SrLaYAg (P4mm)

This crystal was derived from CaLaYAg (P4mm) by replacing Ca by Sr.

We optimised the atoms and lattice with plane-wave PBEsol, keeping the symmetry. For comparison we relaxed it with the machine-learned potential PET-OMat-S.

Computing times, on virtual CPUs of a shared AMD EPYC server
Method | k-points | One run
PBEsol | 10×10×4 | 39 s on 1 CPU
r2SCAN | 10×10×4 | 67 s on 1 CPU
HSE06 | 8×8×3 | 75 s on 2 CPUs
PET-OMat-S | n/a | under 1 s on 1 CPU
One run is the wall time to compute the 4-atom cell from scratch, at fixed geometry with those k-points, plus any analysis of its bands, orbitals and charges, which differs between methods.

The plasma energy is the unscreened one, from the bands' slopes on the Fermi surface, which was sampled on a fine grid of its own, and not on the k-mesh. It is not the plasmon's energy, which is shifted by transitions between bands. Among metals that have been measured, Drude fits to optical data mostly come within 10% of such values for simple and noble metals. They are up to about 40% lower for transition metals and their compounds, and lower still for strongly correlated ones. The mean over directions is a root mean square. The resistivity is only the part that phonons cause in a perfect, ordered crystal, by the Boltzmann equation with harmonic phonons and no thermal expansion. In tests, half of 74 compounds measured 1.1 to 2 times r2SCAN's value, or 1.2 to 2.1 times PBEsol's, in part from their defects. A quarter measured more, carbides often several times as much, and a few about a third less than was computed. With a mean free path under about 3 nm a real metal's resistivity begins to saturate. That is left out, and may be why PBEsol puts titanium's and vanadium's about 25% high. Vanadium's is 60% high in r2SCAN, which makes its coupling too strong. The mean over directions is the inverse of the mean conductivity, and is near a polycrystal's value.

data_SrLaYAg
_symmetry_space_group_name_H-M 'P4mm'
_symmetry_Int_Tables_number 99
_cell_length_a 3.703
_cell_length_b 3.703
_cell_length_c 9.154
_cell_angle_alpha 90
_cell_angle_beta 90
_cell_angle_gamma 90
loop_
_atom_site_label
_atom_site_fract_x
_atom_site_fract_y
_atom_site_fract_z
Sr1 0 0 0.0024
Y1 0 0 0.6041
Ag1 0.5 0.5 0.7749
La1 0.5 0.5 0.3404

At 0 K, PBEsol finds no imaginary vibration in a supercell of 128 atoms.

Property | Method and value
Formation energy (eV/atom) | PBEsol gives −0.091, PET-OMat-S gives −0.110
Volume per atom (Å³) | PBEsol gives 31.37, PET-OMat-S gives 33.65
Resistivity from phonons at 300 K (mean over directions), in μΩ cm | PBEsol gives 76.3
Drude plasma energy (mean over directions), in eV | PBEsol gives 2.86

It has no band gap in PBEsol. It has none in HSE06 either.